Computed properties of Rh3CuAl2 (P4/mmm)

The starting structure is a calculated one from the Alexandria database (agm003437251).

We optimised the atoms and lattice with plane-wave r2SCAN, keeping the symmetry. For comparison we relaxed it with the hybrid HSE06.

Computing times, on virtual CPUs of a shared AMD EPYC server
Method | k-points | One run
r2SCAN | 13×13×4 | 39 s on 1 CPU
r2SCAN (second run) | 13×13×4 | 27 s on 1 CPU
HSE06 | 11×11×3 | 29 s on 4 CPUs
HSEsol+SOC | 11×11×3 | 1.7 min on 12 CPUs
One run is the wall time to compute the 6-atom cell from scratch, at fixed geometry with those k-points, plus any analysis of its bands, orbitals and charges, which differs between methods.

The plasma energy is the unscreened one, from the bands' slopes on the Fermi surface, which was sampled on a fine grid of its own, and not on the k-mesh. It is not the plasmon's energy, which is shifted by transitions between bands. Among metals that have been measured, Drude fits to optical data mostly come within 10% of such values for simple and noble metals. They are up to about 40% lower for transition metals and their compounds, and lower still for strongly correlated ones. The mean over directions is a root mean square. The product ρλ of resistivity and mean free path follows from the Fermi surface alone, which was sampled on a fine grid of its own, and not on the k-mesh. It assumes one mean free path λ for all electrons, and gives neither ρ nor λ by itself. The smaller it is, the less resistivity a thin film's or wire's surfaces add. As a guide to real films it is rough: among metals that have been measured, fits to resistivity against thickness match it for some, and are larger for most, at times tenfold. The mean over directions is a harmonic one, and can be far from the value in any one direction: here the values in the basal plane and along c differ by a factor of up to 1.8. HSE06 tends to make a metal's bands too wide and its moments too large, so a GGA is often nearer to measurement.

Property | Method and value
Formation energy (eV/atom) | r2SCAN gives −0.787, HSE06 gives −0.936
Volume per atom (Å³) | r2SCAN gives 13.03, HSE06 gives 13.00
Drude plasma energy (mean over directions), in eV | r2SCAN gives 5.12
Resistivity times mean free path, ρλ (mean over directions), in 10⁻¹⁶ Ω m² | r2SCAN gives 11.00

It has no band gap in r2SCAN, and the states at the Fermi level are mainly Rh d. It has none in HSE06 or HSEsol+SOC either.

At 0 K, PBEsol in a DFT program finds no imaginary vibration in a supercell of 192 atoms.

The crystal is tetragonal, P4/mmm (No. 123), with a = 2.965 Å, c = 8.893 Å. Its sites are Al 2h (1/2, 1/2, 0.172); Cu 1d (1/2, 1/2, 1/2); Rh 1a (0, 0, 0), 2g (0, 0, 0.330).